Relaxed structures: TiWNi4

Biaxial strain was applied to TiWNi4 in the (010) plane. Positive strain is tensile. Indices refer to the conventional cell of the ordered crystal (C2/m). The atoms and the rest of the lattice relaxed, so that the only stress is the imposed one.

TiWNi4 (C2/m), -2% biaxial strain in the (010) plane, relaxed in PBE (VASP):
{"group": "C2/m", "cell": {"a": 8.39, "b": 2.829, "c": 6.782, "beta": 113.79}, "sites": [["Ni", "4i", 0.1663, 0.5, 0.3343], ["Ni", "4i", 0.1691, 0.5, 0.833], ["Ti", "2c", 0, 0, 0.5], ["W", "2a", 0, 0, 0]]}

TiWNi4 (C2/m), -1% biaxial strain in the (010) plane, relaxed in PBE (VASP):
{"group": "C2/m", "cell": {"a": 8.476, "b": 2.784, "c": 6.851, "beta": 113.79}, "sites": [["Ni", "4i", 0.1661, 0.5, 0.335], ["Ni", "4i", 0.1698, 0.5, 0.8328], ["Ti", "2c", 0, 0, 0.5], ["W", "2a", 0, 0, 0]]}

TiWNi4 (C2/m), +1% biaxial strain in the (010) plane, relaxed in PBE (VASP):
{"group": "C2/m", "cell": {"a": 8.647, "b": 2.718, "c": 6.99, "beta": 113.79}, "sites": [["Ni", "4i", 0.166, 0.5, 0.3354], ["Ni", "4i", 0.1704, 0.5, 0.8333], ["Ti", "2c", 0, 0, 0.5], ["W", "2a", 0, 0, 0]]}

TiWNi4 (C2/m), +2% biaxial strain in the (010) plane, relaxed in PBE (VASP):
{"group": "C2/m", "cell": {"a": 8.733, "b": 2.689, "c": 7.059, "beta": 113.79}, "sites": [["Ni", "4i", 0.1662, 0.5, 0.3353], ["Ni", "4i", 0.1705, 0.5, 0.8338], ["Ti", "2c", 0, 0, 0.5], ["W", "2a", 0, 0, 0]]}

TiWNi4 (C2/m), +2% biaxial strain in the (010) plane, other dimensions held, relaxed in PBE (VASP):
{"group": "C2/m", "cell": {"a": 8.733, "b": 2.749, "c": 7.059, "beta": 113.79}, "sites": [["Ni", "4i", 0.1654, 0.5, 0.3341], ["Ni", "4i", 0.17, 0.5, 0.834], ["Ti", "2c", 0, 0, 0.5], ["W", "2a", 0, 0, 0]]}
